Relaxed structures: Hf2TaC3

One point defect at a time was put into Hf2TaC3: Hf vacancy; Ta vacancy. The perfect cell has 30 atoms. Its lattice was held, and the atoms relaxed.

A neutral Hf vacancy in Hf2TaC3 (I4/mmm), 30-atom cell, relaxed in PBE (VASP):
{"group": "I4", "cell": {"a": 7.254, "c": 13.731}, "sites": [["C", "2a", 0, 0, 0.1027], ["C", "2a", 0, 0, 0.437], ["C", "2a", 0, 0, 0.7548], ["C", "8c", 0.1016, 0.6997, 0.2652], ["C", "8c", 0.1024, 0.6911, 0.9393], ["C", "8c", 0.1028, 0.699, 0.5997], ["Hf", "2a", 0, 0, 0.2686], ["Hf", "8c", 0.0985, 0.7027, 0.767], ["Hf", "8c", 0.1091, 0.6978, 0.4341], ["Ta", "2a", 0, 0, 0.5983], ["Ta", "8c", 0.0974, 0.7041, 0.0958]]}

A neutral Ta vacancy in Hf2TaC3 (I4/mmm), 30-atom cell, relaxed in PBE (VASP):
{"group": "I4/m", "cell": {"a": 7.254, "c": 13.731}, "sites": [["C", "2b", 0, 0, 0.5], ["C", "4e", 0, 0, 0.1747], ["C", "8h", 0.1031, 0.6866, 0], ["C", "16i", 0.1023, 0.6988, 0.3376], ["Hf", "4e", 0, 0, 0.3362], ["Hf", "16i", 0.0975, 0.7038, 0.1645], ["Ta", "8h", 0.1108, 0.6971, 0.5]]}
